Sr2NiOsO6 (I4/m)

The starting structure is Materials Project mp-19119.

Method
VASP relaxed the atoms and the lattice in PBE+U, with PBE PAW potentials (O, Ni_pv, Sr_sv, Os), a 520 eV cutoff, Gaussian smearing of 0.05 eV, U = 6.2 eV on Ni d and 6×6×6 k-points along the computed cell's own vectors. r2SCAN was run once at that geometry, with no U, from the same starting spins. The spins are collinear and spin–orbit coupling is left out, so no moment has an orbital part. An atom's moment is the part within a sphere round it, so the atoms' moments needn't add up to the cell's. In a test, such moments on V to Ni lay typically 0.2 to 0.4 μB from measured ordered moments. In a test, a search of spin orders like the one below ended with antiparallel spins for three in four known antiferromagnets, and with parallel ones for seven in eight ferromagnets.

Computing times, on virtual CPUs of a shared server
Method | k-points | Work | Runs | Total CPU time
PBE+U (VASP) | 6×6×6 | 1 cell of 10 atoms, relaxed | 12 | 6 h
r2SCAN (VASP) | 6×6×6 | 1 cell of 10 atoms, fixed geometry | 1 | 25 min
A total includes any relaxation, mostly from another method's geometry, and further runs for band edges, spin states, other properties or references, whose cells and meshes can differ.

In a metal, r2SCAN tends to overstate moments. The PBE+U formation energy is against the pure elements, each relaxed by the same method but with no U on Ni. It includes the fitted corrections of Wang et al. (2021) that the Materials Project uses: −0.687 eV for each O and −2.541 eV for each Ni. In a test on known compounds, such values lay typically 0.05 eV per atom from measured enthalpies, and over 0.18 in one case of ten. It doesn't show whether the crystal is stable against other compounds.

Structure
The crystal is tetragonal (I4/m). Its 10-atom cell in extended XYZ format, in Å:
10
Lattice="-2.7936 2.7936 4.023 2.7936 -2.7936 4.023 2.7936 2.7936 -4.023" pbc="T T T"
O 1.575 1.132 4.023
O -1.132 1.575 4.023
O 3.925 1.219 0
O 1.219 1.662 0
O 0 0 2.074
O 0 0 5.972
Ni 0 0 0
Sr 0 2.794 2.011
Sr 2.794 0 2.011
Os 0 0 4.023

Spin moments in μB, in the same order of atoms:
PBE+U: 0.10 0.10 0.10 0.10 0.10 0.10 1.82 0.01 0.01 1.36
r2SCAN: 0.11 0.11 0.11 0.11 0.12 0.12 1.73 0.01 0.01 1.46

Results
Net spin moment of the 10-atom cell: PBE+U gives 4.00 μB, r2SCAN gives 4.00 μB
Formation energy: PBE+U gives −2.241 eV/atom
Volume: PBE+U gives 12.56 Å³ per atom

In PBE+U the state given has parallel spins, and no gap or one of under 0.1 eV. Its spins started with sizes of 1 μB on Ni and 1 μB on Os. The crystal was first relaxed from a start with parallel spins, and two other patterns of signs were then tried at that geometry. The first state is the one given. The nearest other had antiparallel spins that cancel, and lay 18 meV per atom of Ni or Os above it. An order that wasn't tried may lie lower. The relaxation kept the symmetry of the atoms and their starting spins. Any distortions of under 0.02 Å were then averaged out.